Relaxed structures: KNO2

Films of KNO2 with (001) faces were cut to different thicknesses. Each has the bulk's composition, and bare surfaces. The in-plane lattice was held at the bulk's, and all atoms relaxed.

The (001) surface of KNO2 (P21/c), 6.7 Å film, relaxed in HSE06:
16
Lattice="4.5957 0 0 0 9.5391 0 0 0 18.4722" pbc="T T F"
O 0.17 2.765 6.654
N 0.324 3.872 7.175
O 4.157 8.657 7.239
K 2.543 1.361 7.34
N 0.641 8.691 7.842
O 1.363 4.006 7.864
K 3.159 6.089 7.898
O 0.945 7.649 8.465
O 3.392 1.89 10.007
N 3.696 0.848 10.631
K 1.179 3.45 10.575
O 2.974 5.533 10.609
K 1.795 8.178 11.132
O 0.18 0.882 11.233
N 4.013 5.667 11.297
O 4.168 6.774 11.819

The (001) surface of KNO2 (P21/c), 6.7 Å film, relaxed in PBEsol:
16
Lattice="4.485 0 0 0 9.5512 0 0 0 18.4722" pbc="T T F"
O 0.11 2.747 6.671
N 0.266 3.874 7.183
O 4 8.652 7.238
K 2.43 1.345 7.396
O 1.299 4.003 7.909
K 3.066 6.076 7.895
N 0.581 8.707 7.891
O 0.908 7.639 8.489
O 3.325 1.912 9.983
N 3.652 0.844 10.581
K 1.167 3.475 10.577
O 2.934 5.548 10.563
K 1.803 8.206 11.076
O 0.233 0.899 11.234
N 3.967 5.677 11.289
O 4.123 6.804 11.802

The (001) surface of KNO2 (P21/c), 6.7 Å film, relaxed in r2SCAN:
16
Lattice="4.3825 0 0 0 9.7257 0 0 0 18.4722" pbc="T T F"
O 0.07 2.791 6.659
N 0.214 3.935 7.129
O 3.874 8.802 7.265
K 2.322 1.356 7.426
O 1.187 4.076 7.929
K 2.969 6.171 7.875
N 0.516 8.844 7.979
O 0.842 7.75 8.525
O 3.295 1.976 9.948
N 3.62 0.881 10.493
O 2.949 5.65 10.543
K 1.167 3.555 10.597
K 1.814 8.369 11.047
O 0.262 0.923 11.207
N 3.922 5.791 11.343
O 4.066 6.935 11.813

The (001) surface of KNO2 (P21/c), 10.1 Å film, relaxed in HSE06:
24
Lattice="4.5957 0 0 0 9.5391 0 0 0 21.8316" pbc="T T F"
O 0.204 2.812 6.628
N 0.364 3.897 7.195
O 4.201 8.667 7.2
K 2.571 1.38 7.253
N 0.677 8.703 7.817
O 1.403 3.999 7.887
K 3.178 6.108 7.876
O 0.959 7.676 8.472
O 3.485 1.876 9.871
N 3.684 0.842 10.529
O 3.027 5.627 10.573
K 1.301 3.422 10.661
K 1.823 8.192 11.17
O 0.097 0.857 11.259
N 4.035 5.612 11.303
O 4.234 6.646 11.96
O 2.165 2.906 13.359
O 1.721 8.769 13.945
K 4.542 1.338 13.956
N 2.447 3.934 14.014
O 3.518 3.897 14.632
K 0.553 6.149 14.578
N 2.76 8.667 14.636
O 2.92 7.582 15.204

The (001) surface of KNO2 (P21/c), 10.1 Å film, relaxed in PBEsol:
24
Lattice="4.485 0 0 0 9.5512 0 0 0 21.8316" pbc="T T F"
O 0.093 2.798 6.678
N 0.261 3.905 7.233
O 3.999 8.668 7.235
K 2.408 1.367 7.343
K 3.036 6.098 7.902
N 0.569 8.724 7.905
O 1.294 3.998 7.962
O 0.875 7.664 8.529
O 3.385 1.92 9.879
N 3.598 0.85 10.503
O 2.936 5.639 10.562
K 1.247 3.45 10.69
K 1.802 8.225 11.142
O 0.113 0.864 11.27
N 3.936 5.625 11.329
O 4.148 6.695 11.952
O 2.174 2.888 13.303
K 0.013 1.323 13.929
N 2.479 3.948 13.927
O 1.755 8.773 13.869
K 0.641 6.142 14.488
O 3.535 3.892 14.597
N 2.788 8.681 14.599
O 2.956 7.574 15.153

The (001) surface of KNO2 (P21/c), 10.1 Å film, relaxed in r2SCAN:
24
Lattice="4.3825 0 0 0 9.7257 0 0 0 21.8316" pbc="T T F"
O 0.015 2.845 6.687
N 0.179 3.971 7.196
O 3.846 8.827 7.288
K 2.265 1.381 7.403
K 2.901 6.198 7.903
O 1.157 4.071 7.994
N 0.473 8.864 8.022
O 0.772 7.772 8.587
O 3.326 2.006 9.876
N 3.503 0.899 10.44
O 2.907 5.723 10.57
K 1.191 3.531 10.708
K 1.788 8.393 11.123
O 0.072 0.86 11.261
N 3.858 5.762 11.392
O 4.035 6.868 11.956
O 2.207 2.909 13.244
N 2.506 4.001 13.809
O 1.822 8.933 13.838
K 0.078 1.335 13.928
K 0.714 6.244 14.429
O 3.516 3.964 14.544
N 2.8 8.834 14.636
O 2.964 7.708 15.144

The (001) surface of KNO2 (P21/c), 13.4 Å film, relaxed in HSE06:
32
Lattice="4.5957 0 0 0 9.5391 0 0 0 25.191" pbc="T T F"
O 0.242 2.795 6.598
K 2.612 1.365 7.236
N 0.404 3.886 7.154
O 4.241 8.656 7.173
O 1.444 3.993 7.842
K 3.218 6.098 7.846
N 0.714 8.693 7.795
O 0.997 7.665 8.448
O 3.515 1.844 9.862
N 3.714 0.828 10.548
O 3.069 5.621 10.542
K 1.318 3.41 10.6
K 1.842 8.183 11.147
O 0.123 0.864 11.281
N 4.063 5.605 11.291
O 4.242 6.632 11.964
O 2.264 2.907 13.227
N 2.443 3.934 13.9
O 1.788 8.675 13.91
K 0.069 1.356 14.044
O 3.438 3.918 14.649
K 0.592 6.129 14.59
N 2.792 8.711 14.643
O 2.992 7.695 15.329
O 0.913 1.875 16.743
K 3.288 3.441 17.345
O 0.467 5.546 17.349
N 1.196 0.846 17.396
O 2.265 0.883 18.018
N 1.506 5.654 18.037
K 3.894 8.174 17.955
O 1.669 6.744 18.593

The (001) surface of KNO2 (P21/c), 13.4 Å film, relaxed in PBEsol:
32
Lattice="4.485 0 0 0 9.5512 0 0 0 25.191" pbc="T T F"
O 0.103 2.78 6.673
N 0.269 3.892 7.217
O 4.011 8.657 7.236
K 2.421 1.353 7.348
O 1.303 3.994 7.944
K 3.048 6.089 7.903
N 0.581 8.712 7.908
O 0.882 7.652 8.534
O 3.377 1.881 9.894
N 3.588 0.829 10.554
O 2.942 5.625 10.562
K 1.225 3.433 10.656
K 1.778 8.21 11.149
O 0.099 0.866 11.322
N 3.928 5.613 11.346
O 4.117 6.678 11.987
O 2.232 2.873 13.204
N 2.421 3.938 13.845
O 1.765 8.685 13.869
K 0.086 1.341 14.042
K 0.639 6.119 14.535
O 3.408 3.926 14.629
N 2.762 8.722 14.637
O 2.972 7.671 15.296
O 0.982 1.899 16.657
O 0.561 5.557 17.247
N 1.284 0.84 17.283
K 3.302 3.462 17.288
K 3.929 8.199 17.843
O 2.338 0.895 17.955
N 1.595 5.659 17.974
O 1.761 6.771 18.518

The (001) surface of KNO2 (P21/c), 13.4 Å film, relaxed in r2SCAN:
32
Lattice="4.3825 0 0 0 9.7257 0 0 0 25.191" pbc="T T F"
O 4.332 2.808 6.711
N 0.112 3.937 7.214
O 3.778 8.799 7.329
K 2.199 1.35 7.439
K 2.842 6.165 7.935
O 1.095 4.045 8.005
N 0.409 8.831 8.059
O 0.71 7.736 8.617
O 3.254 1.955 9.915
N 3.448 0.87 10.519
O 2.86 5.7 10.604
K 1.113 3.511 10.713
K 1.703 8.374 11.151
O 0.028 0.869 11.327
N 3.8 5.75 11.438
O 3.945 6.854 12.018
O 2.259 2.872 13.173
N 2.404 3.976 13.753
O 1.794 8.857 13.864
K 0.118 1.352 14.04
K 0.709 6.215 14.478
O 3.344 4.026 14.587
N 2.756 8.856 14.672
O 2.951 7.771 15.276
O 1.112 1.99 16.574
N 1.413 0.895 17.132
O 0.727 5.681 17.186
K 3.363 3.56 17.256
K 4.005 8.375 17.752
O 2.426 0.927 17.862
N 1.71 5.788 17.977
O 1.872 6.917 18.48

The (001) surface of KNO2 (P21/c), 16.8 Å film, relaxed in HSE06:
40
Lattice="4.5957 0 0 0 9.5391 0 0 0 28.5503" pbc="T T F"
O 0.283 2.802 6.568
N 0.443 3.892 7.126
O 4.282 8.662 7.144
K 2.652 1.373 7.205
O 1.482 4.001 7.817
K 3.258 6.105 7.816
N 0.754 8.7 7.767
O 1.037 7.672 8.42
O 3.56 1.856 9.826
N 3.757 0.835 10.507
O 3.111 5.628 10.513
K 1.365 3.418 10.577
K 1.885 8.187 11.118
O 0.167 0.864 11.239
N 4.105 5.61 11.261
O 4.284 6.635 11.938
O 2.296 2.937 13.214
N 2.471 3.944 13.921
O 1.83 8.679 13.88
K 0.087 1.366 13.984
K 0.61 6.136 14.566
N 2.822 8.714 14.63
O 3.463 3.909 14.67
O 2.997 7.706 15.336
O 1.009 1.865 16.612
N 1.187 0.84 17.289
O 0.53 5.633 17.312
K 3.408 3.417 17.432
O 2.182 0.858 18.038
N 1.536 5.605 18.044
K 3.927 8.188 17.973
O 1.732 6.626 18.724
O 4.256 2.902 20.13
K 2.034 1.335 20.734
O 3.811 8.77 20.734
N 4.538 3.931 20.784
K 2.641 6.143 21.346
O 1.011 3.893 21.407
N 0.254 8.662 21.424
O 0.414 7.572 21.982

The (001) surface of KNO2 (P21/c), 16.8 Å film, relaxed in PBEsol:
40
Lattice="4.485 0 0 0 9.5512 0 0 0 28.5503" pbc="T T F"
O 0.17 2.793 6.662
N 0.336 3.903 7.208
O 4.082 8.666 7.218
K 2.487 1.362 7.33
O 1.371 4.003 7.935
K 3.114 6.099 7.894
N 0.651 8.72 7.892
O 0.949 7.662 8.521
O 3.423 1.89 9.882
N 3.63 0.832 10.531
O 2.99 5.624 10.551
K 1.272 3.437 10.65
K 1.822 8.212 11.146
O 0.14 0.861 11.302
N 3.973 5.618 11.34
O 4.154 6.684 11.98
O 2.227 2.907 13.222
N 2.41 3.955 13.894
O 1.775 8.7 13.867
K 0.064 1.355 14.007
K 0.616 6.131 14.543
O 3.39 3.924 14.684
N 2.755 8.731 14.656
O 2.938 7.683 15.329
O 1.011 1.909 16.571
N 1.192 0.842 17.21
O 0.54 5.636 17.248
K 3.343 3.436 17.404
K 3.893 8.213 17.9
O 2.175 0.848 17.999
N 1.535 5.608 18.019
O 1.742 6.665 18.669
O 4.216 2.886 20.029
O 3.795 8.779 20.615
K 2.051 1.324 20.656
N 0.03 3.945 20.658
K 2.678 6.137 21.22
O 1.083 3.891 21.332
N 0.344 8.679 21.342
O 0.51 7.568 21.889

The (001) surface of KNO2 (P21/c), 16.8 Å film, relaxed in r2SCAN:
40
Lattice="4.3825 0 0 0 9.7257 0 0 0 28.5503" pbc="T T F"
O 4.281 2.831 6.737
N 0.06 3.959 7.242
O 3.729 8.819 7.355
K 2.148 1.371 7.462
O 1.043 4.065 8.034
K 2.79 6.186 7.964
N 0.36 8.851 8.084
O 0.659 7.757 8.646
O 3.203 1.976 9.937
N 3.395 0.887 10.532
O 2.812 5.71 10.634
K 1.063 3.527 10.742
K 1.656 8.391 11.179
O 4.359 0.878 11.338
N 3.749 5.766 11.471
O 3.894 6.876 12.04
O 2.186 2.91 13.216
N 2.351 3.995 13.828
O 1.748 8.872 13.897
K 0.04 1.361 14.044
K 0.625 6.224 14.506
O 3.299 4.009 14.653
N 2.696 8.858 14.722
O 2.861 7.773 15.335
O 1.153 2.013 16.51
N 1.298 0.903 17.079
O 0.688 5.741 17.212
K 3.391 3.528 17.371
K 3.985 8.39 17.808
O 2.235 0.847 17.917
N 1.652 5.75 18.018
O 1.844 6.839 18.613
O 0.006 2.894 19.905
N 0.305 3.988 20.466
O 4.005 8.928 20.516
K 2.257 1.323 20.586
K 2.899 6.234 21.089
O 1.318 3.956 21.195
N 0.605 8.822 21.308
O 0.766 7.694 21.813
